Relaxed structures: TlBiS2

One point defect at a time was put into strained TlBiS2: Bi-on-Tl antisite; Bi vacancy; S interstitial. The perfect cell has 28 atoms. Its lattice was held, and the atoms relaxed.

TlBiS2 (R-3m), under +1.5% of biaxial strain in the (0001) plane, relaxed in PBE (VASP):
{"group": "R-3m", "cell": {"a": 4.219, "c": 22.003}, "sites": [["Bi", "3a", 0, 0, 0], ["S", "6c", 0, 0, 0.2636], ["Tl", "3b", 0, 0, 0.5]]}

TlBiS2 (R-3m), under +1.5% of biaxial strain in the (0001) plane, relaxed in RPBE (SIESTA):
{"group": "R-3m", "cell": {"a": 4.219, "c": 22.899}, "sites": [["Bi", "3a", 0, 0, 0], ["S", "6c", 0, 0, 0.2641], ["Tl", "3b", 0, 0, 0.5]]}

A neutral Bi-on-Tl antisite in TlBiS2 (R-3m), under +1.5% of biaxial strain in the (0001) plane, 28-atom cell, spin-polarized, relaxed in PBE (VASP):
{"group": "R-3", "cell": {"a": 11.161, "c": 22.003}, "sites": [["Bi", "3a", 0, 0, 0], ["Bi", "3b", 0, 0, 0.5], ["Bi", "18f", 0.0516, 0.2366, 0.665], ["S", "6c", 0, 0, 0.2652], ["S", "18f", 0.0358, 0.2152, 0.4098], ["S", "18f", 0.0521, 0.2412, 0.9307], ["Tl", "18f", 0.0473, 0.2362, 0.1667]]}

A neutral Bi-on-Tl antisite in TlBiS2 (R-3m), under +1.5% of biaxial strain in the (0001) plane, 28-atom cell, spin-polarized, relaxed in RPBE (SIESTA):
{"group": "R-3", "cell": {"a": 11.161, "c": 22.899}, "sites": [["Bi", "3a", 0, 0, 0], ["Bi", "3b", 0, 0, 0.5], ["Bi", "18f", 0.049, 0.2369, 0.6655], ["S", "6c", 0, 0, 0.2656], ["S", "18f", 0.0365, 0.2165, 0.4084], ["S", "18f", 0.052, 0.2413, 0.9314], ["Tl", "18f", 0.0488, 0.2375, 0.1666]]}

A neutral Bi vacancy in TlBiS2 (R-3m), under +1.5% of biaxial strain in the (0001) plane, 28-atom cell, relaxed in PBE (VASP):
{"group": "R-3", "cell": {"a": 11.161, "c": 22.003}, "sites": [["Bi", "18f", 0.0546, 0.2441, 0.6673], ["S", "6c", 0, 0, 0.2646], ["S", "18f", 0.039, 0.2387, 0.4058], ["S", "18f", 0.0587, 0.2671, 0.9239], ["Tl", "3b", 0, 0, 0.5], ["Tl", "18f", 0.0464, 0.23, 0.1613]]}

A neutral Bi vacancy in TlBiS2 (R-3m), under +1.5% of biaxial strain in the (0001) plane, 28-atom cell, relaxed in RPBE (SIESTA):
{"group": "R-3", "cell": {"a": 11.161, "c": 22.899}, "sites": [["Bi", "18f", 0.0535, 0.2442, 0.6667], ["S", "6c", 0, 0, 0.267], ["S", "18f", 0.0416, 0.238, 0.404], ["S", "18f", 0.0576, 0.2654, 0.9242], ["Tl", "3b", 0, 0, 0.5], ["Tl", "18f", 0.0464, 0.2311, 0.1627]]}

A neutral S interstitial in TlBiS2 (R-3m), under +1.5% of biaxial strain in the (0001) plane, 28-atom cell, relaxed in PBE (VASP):
29
Lattice="-2.1093 6.089 7.3342 6.3279 -1.2178 7.3342 4.2186 4.8712 -7.3342" pbc="T T T"
S 4.434 4.875 -1.621
Bi 6.418 3.578 0.004
Bi 2.393 3.724 0.041
Bi 4.3 7.271 0.006
Bi 2.101 10.753 -0.006
S 8.498 2.329 1.537
S 6.318 6.044 1.505
S 4.443 2.485 1.573
S 2.288 6.18 1.559
S 4.305 9.626 1.562
S 1.031 3.014 2.299
Tl 2.393 0.824 3.749
Tl 4.271 4.84 3.694
Tl 2.154 8.447 3.714
Tl 6.357 8.383 3.682
Tl 6.386 1.192 3.817
Tl 8.322 4.653 3.942
Tl -0.172 5.155 3.901
S 2.118 3.791 5.748
S 4.413 -0.109 5.814
S 4.284 7.233 5.837
S 8.419 7.181 5.76
S 6.364 3.491 5.987
S 0.061 7.385 6.017
Bi 4.099 2.49 7.284
Bi 6.363 6.003 7.38
Bi 2.15 6.053 7.375
S 4.249 4.768 8.886
S 5.688 0.826 8.965

A neutral S interstitial in TlBiS2 (R-3m), under +1.5% of biaxial strain in the (0001) plane, 28-atom cell, relaxed in RPBE (SIESTA):
29
Lattice="-2.1093 6.089 7.6329 6.3279 -1.2178 7.6329 4.2186 4.8712 -7.6329" pbc="T T T"
S 4.403 4.874 -1.653
Bi 6.433 3.576 0.002
Bi 2.373 3.726 0.035
Bi 4.3 7.281 0.007
Bi 2.139 10.775 -0.002
S 8.494 2.331 1.578
S 4.444 2.453 1.604
S 6.306 6.031 1.558
S 2.273 6.185 1.604
S 4.309 9.652 1.605
S 1.03 3.023 2.356
Tl 4.251 4.817 3.849
Tl 6.37 8.391 3.829
Tl 2.365 0.862 3.933
Tl 6.389 1.192 3.942
Tl 2.167 8.47 3.861
Tl 8.31 4.671 4.139
Tl -0.156 5.145 4.06
S 2.139 3.74 6.001
S 8.425 7.196 6.016
S 4.405 -0.085 6.067
S 4.286 7.234 6.065
S 6.365 3.488 6.227
S 0.063 7.38 6.242
Bi 4.116 2.446 7.597
Bi 6.362 6.004 7.689
Bi 2.173 6.064 7.672
S 4.253 4.783 9.239
S 5.663 0.776 9.371
